Relaxed structures: Sc2Ni6B

In Sc2Ni6B, every Ni atom was replaced by Pd or Pt. Each began in the structure of Sc2Ni6B, and the atoms and the lattice relaxed within its symmetry.

Sc2Ni6B (Fm-3m), relaxed in LDA (our DFT code):
{"group": "Fm-3m", "cell": {"a": 7.393}, "sites": [["B", "4a", 0, 0, 0], ["Ni", "24e", 0, 0, 0.2621], ["Sc", "8c", 0.25, 0.25, 0.25]]}

Sc2Pd6B (Fm-3m), relaxed in LDA (our DFT code):
{"group": "Fm-3m", "cell": {"a": 8.005}, "sites": [["B", "4a", 0, 0, 0], ["Pd", "24e", 0, 0, 0.2575], ["Sc", "8c", 0.25, 0.25, 0.25]]}

Sc2Pd6B (Fm-3m), relaxed in HSE06 (our DFT code):
{"group": "Fm-3m", "cell": {"a": 8.14}, "sites": [["B", "4a", 0, 0, 0], ["Pd", "24e", 0, 0, 0.2559], ["Sc", "8c", 0.25, 0.25, 0.25]]}

Sc2Pt6B (Fm-3m), relaxed in LDA (our DFT code):
{"group": "Fm-3m", "cell": {"a": 8.075}, "sites": [["B", "4a", 0, 0, 0], ["Pt", "24e", 0, 0, 0.2578], ["Sc", "8c", 0.25, 0.25, 0.25]]}

Sc2Pt6B (Fm-3m), relaxed in HSE06 (our DFT code):
{"group": "Fm-3m", "cell": {"a": 8.168}, "sites": [["B", "4a", 0, 0, 0], ["Pt", "24e", 0, 0, 0.2567], ["Sc", "8c", 0.25, 0.25, 0.25]]}

Sc2Pt6B (Fm-3m), held on the lattice of Sc2Ni6B, relaxed in r2SCAN (our DFT code):
{"group": "Fm-3m", "cell": {"a": 7.51}, "sites": [["B", "4a", 0, 0, 0], ["Pt", "24e", 0, 0, 0.2585], ["Sc", "8c", 0.25, 0.25, 0.25]]}

Sc2Pt6B (Fm-3m), held on the lattice of Sc2Ni6B, relaxed in PBEsol (VASP):
{"group": "Fm-3m", "cell": {"a": 7.483}, "sites": [["B", "4a", 0, 0, 0], ["Pt", "24e", 0, 0, 0.2589], ["Sc", "8c", 0.25, 0.25, 0.25]]}

Sc2Pt6B (Fm-3m), held on the lattice of Sc2Ni6B, relaxed in LDA (our DFT code):
{"group": "Fm-3m", "cell": {"a": 7.393}, "sites": [["B", "4a", 0, 0, 0], ["Pt", "24e", 0, 0, 0.2588], ["Sc", "8c", 0.25, 0.25, 0.25]]}

Sc2Pt6B (Fm-3m), held on the lattice of Sc2Ni6B, relaxed in HSE06 (our DFT code):
{"group": "Fm-3m", "cell": {"a": 7.514}, "sites": [["B", "4a", 0, 0, 0], ["Pt", "24e", 0, 0, 0.2581], ["Sc", "8c", 0.25, 0.25, 0.25]]}
